Relaxed structures: SrAl

One point defect at a time was put into SrAl: Sr vacancy; Al-on-Sr antisite; C interstitial. The perfect cell has 32 atoms. Its lattice was held, and the atoms relaxed.

A neutral Sr vacancy in SrAl (Cmcm), 32-atom cell, relaxed in r2SCAN:
31
Lattice="0 8.0876 5.8885 0 -8.0876 5.8885 10.0419 0 0" pbc="T T T"
Sr 3.914 -1.377 1.472
Al 4.968 1.755 1.472
Al 0.15 0.079 2.963
Al 4.949 -4.197 3.222
Sr 8.158 -2.675 4.135
Sr 6.795 1.096 4.252
Al 9.992 -5.741 4.414
Sr 1.719 -2.776 4.411
Sr 3.202 1.187 4.403
Al 9.992 2.346 4.419
Sr 1.719 5.311 4.422
Al 4.958 -1.842 4.556
Sr 8.158 5.413 4.697
Al 4.949 3.89 5.611
Al 9.95 0.008 5.828
Al 0.15 -8.009 5.869
Al 5.026 -4.101 5.947
Sr 1.773 -5.237 7.361
Sr 8.26 -5.134 7.361
Al 10.037 -2.255 7.361
Sr 3.211 -1.19 7.361
Sr 6.823 -1.228 7.361
Al 4.957 1.839 7.361
Sr 8.186 2.705 7.361
Sr 1.709 2.862 7.361
Al 0.285 5.978 7.361
Al 5.026 -4.101 8.774
Al 9.95 0.008 8.893
Al 4.958 -1.842 10.165
Sr 3.202 1.187 10.318
Sr 6.795 1.096 10.469

A neutral Sr vacancy in SrAl (Cmcm), 32-atom cell, relaxed in PBEsol:
31
Lattice="0 7.9683 5.8321 0 -7.9683 5.8321 9.9085 0 0" pbc="T T T"
Sr 3.702 -1.287 1.458
Al 4.912 1.744 1.458
Al 0.182 0.073 2.91
Al 4.985 3.936 2.921
Al 4.872 -4.09 3.006
Sr 8.038 -2.645 4.092
Sr 6.709 1.091 4.236
Al 9.854 -5.623 4.366
Sr 1.689 -2.744 4.36
Sr 3.171 1.192 4.383
Al 9.854 2.346 4.382
Sr 1.689 5.224 4.389
Al 4.873 -1.775 4.469
Sr 8.038 5.324 4.656
Al 4.872 3.878 5.742
Al 0.182 -7.895 5.838
Al 4.985 -4.033 5.827
Al 9.862 0.016 5.798
Sr 1.76 -5.154 7.29
Sr 8.158 -5.085 7.29
Al 9.9 -2.266 7.29
Sr 3.178 -1.209 7.29
Sr 6.733 -1.246 7.29
Al 4.926 1.658 7.29
Sr 8.094 2.682 7.29
Sr 1.707 2.805 7.29
Al 0.2 5.801 7.29
Al 9.862 0.016 8.782
Al 4.873 -1.775 10.112
Sr 3.171 1.192 10.197
Sr 6.709 1.091 10.344

A neutral Al-on-Sr antisite in SrAl (Cmcm), 32-atom cell, relaxed in r2SCAN:
32
Lattice="0 8.0876 5.8885 0 -8.0876 5.8885 10.0419 0 0" pbc="T T T"
Al 0.46 -1.884 1.472
Sr 4.54 -1.557 1.472
Al 7.863 -0.653 1.472
Al 4.886 1.657 1.472
Al 4.86 3.885 2.832
Al 9.834 0.154 3.079
Al 4.928 -4.316 3.354
Sr 8.162 -2.659 4.133
Al 9.968 -5.685 4.33
Sr 6.73 1.037 4.295
Sr 3.062 1.052 4.317
Sr 1.737 -2.756 4.383
Sr 1.737 5.332 4.45
Al 9.968 2.402 4.502
Al 4.959 -1.951 4.651
Sr 8.162 5.428 4.699
Al 4.928 3.772 5.478
Al 9.971 0.071 5.926
Al 4.86 -4.202 6
Sr 1.64 -5.269 7.361
Sr 8.139 -5.219 7.361
Al 10.013 -2.284 7.361
Sr 3.169 -1.204 7.361
Sr 6.808 -1.243 7.361
Al 4.957 1.868 7.361
Sr 1.747 2.894 7.361
Sr 8.15 2.878 7.361
Al 9.971 0.071 8.795
Al 4.959 -1.951 10.07
Sr 6.73 1.037 10.426
Sr 3.062 1.052 10.405
Al 9.834 0.154 11.642

A neutral Al-on-Sr antisite in SrAl (Cmcm), 32-atom cell, relaxed in PBEsol:
32
Lattice="0 7.9683 5.8321 0 -7.9683 5.8321 9.9085 0 0" pbc="T T T"
Sr 4.15 -1.471 1.458
Al 7.563 -0.604 1.458
Al 4.95 1.584 1.458
Al 4.886 3.843 2.838
Al 9.725 0.12 2.962
Al 4.821 -4.206 3.21
Sr 8.034 -2.628 4.127
Al 9.863 -5.587 4.317
Sr 1.7 -2.721 4.329
Sr 3.078 1.08 4.321
Sr 6.672 1.073 4.3
Al 9.863 2.381 4.431
Sr 1.7 5.247 4.419
Al 4.896 -1.853 4.545
Sr 8.034 5.341 4.621
Al 4.821 3.762 5.538
Al 9.725 -7.849 5.787
Al 9.853 0.064 5.842
Al 4.886 -4.125 5.91
Sr 1.734 -5.185 7.29
Sr 8.112 -5.143 7.29
Al 9.907 -2.253 7.29
Sr 3.174 -1.226 7.29
Sr 6.729 -1.249 7.29
Al 4.916 1.73 7.29
Sr 1.727 2.826 7.29
Sr 8.071 2.851 7.29
Al 0.17 5.867 7.29
Al 9.853 0.064 8.738
Al 4.896 -1.853 10.036
Sr 3.078 1.08 10.259
Sr 6.672 1.073 10.28

A neutral C interstitial in SrAl (Cmcm), 32-atom cell, relaxed in r2SCAN:
33
Lattice="0 8.0876 5.8885 0 -8.0876 5.8885 10.0419 0 0" pbc="T T T"
Sr 3.217 -1.258 1.425
Al 5.005 1.742 1.416
Sr 6.794 -1.2 1.451
Al 0.095 -0.086 2.79
Al 0.061 -5.795 4.388
Sr 1.801 -2.901 4.389
Sr 8.341 -2.522 4.389
Al 4.97 -1.786 4.389
C 8.959 0.165 4.388
Sr 3.157 1.171 4.389
Sr 6.613 1.257 4.389
Al 9.877 2.088 4.388
Sr 1.669 5.149 4.389
Sr 8.171 5.224 4.389
Al 5.026 -4.037 5.874
Al 4.905 4.042 5.889
Al 0.093 -0.086 5.987
Sr 1.763 -5.325 7.316
Sr 8.246 -5.275 7.296
Sr 6.793 -1.201 7.327
Sr 1.763 2.763 7.349
Al 0.011 5.72 7.259
Al 0.01 -2.367 7.406
Sr 3.216 -1.258 7.353
Al 5.005 1.742 7.362
Sr 8.246 2.814 7.37
Al 4.905 -4.046 8.777
Al 5.027 4.051 8.792
Al 9.889 -0.039 8.858
Al 4.944 -1.778 10.277
Sr 3.232 1.171 10.277
Sr 6.786 1.224 10.277
Al 9.889 -0.039 11.696

A neutral C interstitial in SrAl (Cmcm), 32-atom cell, relaxed in PBEsol:
33
Lattice="0 7.9683 5.8321 0 -7.9683 5.8321 9.9085 0 0" pbc="T T T"
Sr 3.178 -1.236 1.413
Sr 6.711 -1.194 1.447
Al 4.929 1.674 1.403
Al 0.118 -0.084 2.767
Al 0.025 -5.663 4.346
Sr 1.784 -2.846 4.346
Sr 8.231 -2.496 4.347
Al 4.91 -1.71 4.347
C 8.818 0.19 4.346
Sr 3.098 1.16 4.346
Sr 6.499 1.25 4.347
Al 9.732 2.104 4.346
Sr 1.656 5.07 4.347
Sr 8.066 5.147 4.347
Al 4.945 -3.985 5.804
Al 4.852 3.981 5.828
Al 0.117 -0.084 5.926
Sr 1.739 -5.241 7.236
Sr 8.129 -5.216 7.24
Sr 6.71 -1.195 7.247
Al 0.007 5.599 7.197
Al 0.006 -2.37 7.328
Sr 3.177 -1.236 7.28
Al 4.929 1.675 7.291
Sr 1.739 2.727 7.289
Sr 8.129 2.753 7.286
Al 4.851 -3.987 8.698
Al 4.946 3.983 8.722
Al 9.799 -0.041 8.775
Al 4.89 -1.709 10.179
Sr 3.172 1.157 10.179
Sr 6.683 1.199 10.178
Al 9.799 -0.041 11.583
